Relaxed structures: Si5C3Ge2

The amount of B in Si5C3Ge2 was varied, by putting it in place of one C atom (site 2 of 3) in cells of 30 and 20 atoms. In each cell the atoms and the lattice relaxed.

Si5C3Ge2 (Cm), relaxed in PBEsol (GPAW):
{"group": "Cm", "cell": {"a": 11.957, "b": 3.165, "c": 8.65, "beta": 122.46}, "sites": [["C", "2a", 0.0909, 0.5, 0.4261], ["C", "2a", 0.1932, 0, 0.7975], ["C", "2a", 0.3147, 0.5, 0.1776], ["Ge", "2a", 0.1575, 0.5, 0.2356], ["Ge", "2a", 0.4965, 0.5, 0.0004], ["Si", "2a", 0.0197, 0, 0.7505], ["Si", "2a", 0.1745, 0, 0.5625], ["Si", "2a", 0.2766, 0.5, 0.9368], ["Si", "2a", 0.371, 0, 0.5548], ["Si", "2a", 0.4052, 0, 0.3083]]}

Si5C3Ge2 (Cm), relaxed in r2SCAN (VASP):
{"group": "Cm", "cell": {"a": 11.955, "b": 3.176, "c": 8.653, "beta": 122.49}, "sites": [["C", "2a", 0.0904, 0.5, 0.4274], ["C", "2a", 0.1934, 0, 0.798], ["C", "2a", 0.316, 0.5, 0.1779], ["Ge", "2a", 0.1547, 0.5, 0.232], ["Ge", "2a", 0.4963, 0.5, 0.9987], ["Si", "2a", 0.0199, 0, 0.7502], ["Si", "2a", 0.1745, 0, 0.5621], ["Si", "2a", 0.2776, 0.5, 0.9373], ["Si", "2a", 0.3725, 0, 0.5572], ["Si", "2a", 0.4047, 0, 0.3092]]}

B substituting for C (site 2 of 3) in Si5C3Ge2 (Cm), 11.1% B, relaxed in PBEsol (GPAW):
30
Lattice="5.8966 -4.8458 -0.0302 5.8966 4.8458 -0.0302 -4.3266 0 7.3842" pbc="T T T"
Ge 5.965 -1.552 -0.015
Ge 5.965 1.552 -0.015
Si 8.299 -1.602 0.411
Si 2.349 0 0.433
Si 8.299 1.602 0.411
C 2.703 -1.629 1.429
C 2.703 1.629 1.429
C 8.647 0 1.454
Si 4.546 -1.606 1.807
Si 10.504 0 1.806
Si 4.546 1.606 1.807
Si 5.44 -3.183 3.174
Si 1.907 -1.663 3.197
Si 5.428 0 3.193
Si 7.808 0 3.211
Si 1.907 1.663 3.197
Si 5.44 3.183 3.174
C 2.295 -3.252 4.238
B 2.248 0 4.244
C 2.295 3.252 4.238
Si 4.042 -3.223 5.055
Si 4.059 0 5.099
Si 4.042 3.223 5.055
Ge 0.814 -3.174 5.747
Ge 0.735 0 5.711
Ge 0.814 3.174 5.747
C 4.616 -1.625 6.009
C -1.33 0 6.023
C 4.616 1.625 6.009
Ge -4.293 0 7.35

B substituting for C (site 2 of 3) in Si5C3Ge2 (Cm), 11.1% B, relaxed in r2SCAN (VASP):
30
Lattice="5.8512 -4.9376 -0.0055 5.8512 4.9376 -0.0055 -4.2626 0 7.3499" pbc="T T T"
Ge 5.911 -1.596 0.021
Ge 5.911 1.596 0.021
Si 8.232 -1.637 0.439
Si 2.337 0 0.449
Si 8.232 1.637 0.439
C 2.689 -1.664 1.434
C 2.689 1.664 1.434
C 8.574 0 1.475
Si 4.525 -1.643 1.843
Si 4.525 1.643 1.843
Si 10.42 0 1.857
Si 5.38 -3.264 3.129
Si 5.372 0 3.142
Si 5.38 3.264 3.129
Si 1.882 -1.691 3.209
Si 7.733 0 3.24
Si 1.882 1.691 3.209
C 2.27 -3.315 4.244
B 2.244 0 4.245
C 2.27 3.315 4.244
Si 4.056 -3.29 5.04
Si 4.056 3.29 5.04
Si 4.083 0 5.075
Ge 0.869 -3.253 5.8
Ge 0.793 0 5.763
Ge 0.869 3.253 5.8
C 4.628 -1.656 5.994
C -1.285 0 5.997
C 4.628 1.656 5.994
Ge -4.226 0 7.346

B substituting for C (site 2 of 3) in Si5C3Ge2 (Cm), 16.7% B, relaxed in PBEsol (GPAW):
20
Lattice="-5.9027 1.6095 0.0135 0.0017 6.4438 -0.0001 -1.5933 -1.6113 -7.401" pbc="T T T"
Ge -7.443 -0.013 -7.38
Ge -7.429 3.234 -7.371
Si -5.094 3.224 -6.961
Si -5.11 -0.004 -6.927
C -4.799 1.628 -5.94
C -4.739 4.813 -5.928
Si -2.962 1.59 -5.577
Si -2.893 4.849 -5.514
Si -5.586 1.65 -4.161
Si -2.036 3.162 -4.194
Si -5.566 4.793 -4.165
Si -2.053 0.057 -4.148
C -5.171 3.221 -3.127
B -5.239 6.444 -3.106
Si -3.426 3.211 -2.295
Si -3.427 6.451 -2.245
Ge -0.766 1.629 -1.643
Ge -0.815 4.818 -1.627
C -2.869 1.623 -1.315
C -2.86 4.817 -1.348

B substituting for C (site 2 of 3) in Si5C3Ge2 (Cm), 16.7% B, relaxed in r2SCAN (VASP):
20
Lattice="-5.8548 1.6437 -0.0133 0.0014 6.5794 -0.0016 -1.6133 -1.6434 -7.3877" pbc="T T T"
Ge -7.412 3.311 -7.363
Ge -7.413 6.558 -7.392
Si -5.094 3.291 -6.962
Si -5.093 0.001 -6.939
C -4.785 1.666 -5.948
C -4.738 4.915 -5.942
Si -2.958 1.631 -5.543
Si -2.899 4.947 -5.516
Si -2.076 3.258 -4.252
Si -2.085 0.032 -4.217
Si -5.588 1.681 -4.165
Si -5.569 4.901 -4.167
C -5.186 3.29 -3.13
B -5.214 6.582 -3.121
Si -3.386 3.288 -2.326
Si -3.371 6.581 -2.282
Ge -0.718 1.664 -1.558
Ge -0.782 4.914 -1.575
C -2.813 1.66 -1.354
C -2.836 4.918 -1.364
